Relaxed structures: ZrB2

In ZrB2, a fraction x of the Zr atoms was replaced by Nb. Every composition used one cell of 6 atoms with 2 of these sites, and the atoms and the lattice relaxed.

ZrB2 (Cmmm), relaxed in PBEsol (GPAW):
{"group": "Cmmm", "cell": {"a": 3.152, "b": 5.462, "c": 3.502}, "sites": [["B", "4j", 0, 0.3333, 0.5], ["Zr", "2a", 0, 0, 0]]}

ZrNbB4 (Immm), relaxed in PBE (CP2K):
{"group": "Immm", "cell": {"a": 3.142, "b": 5.431, "c": 6.849}, "sites": [["B", "8l", 0, 0.3338, 0.2509], ["Nb", "2a", 0, 0, 0], ["Zr", "2c", 0, 0, 0.5]]}

NbB2 (Cmmm), relaxed in PBEsol (GPAW):
{"group": "Cmmm", "cell": {"a": 3.095, "b": 5.357, "c": 3.284}, "sites": [["B", "4j", 0, 0.3334, 0.5], ["Nb", "2a", 0, 0, 0]]}
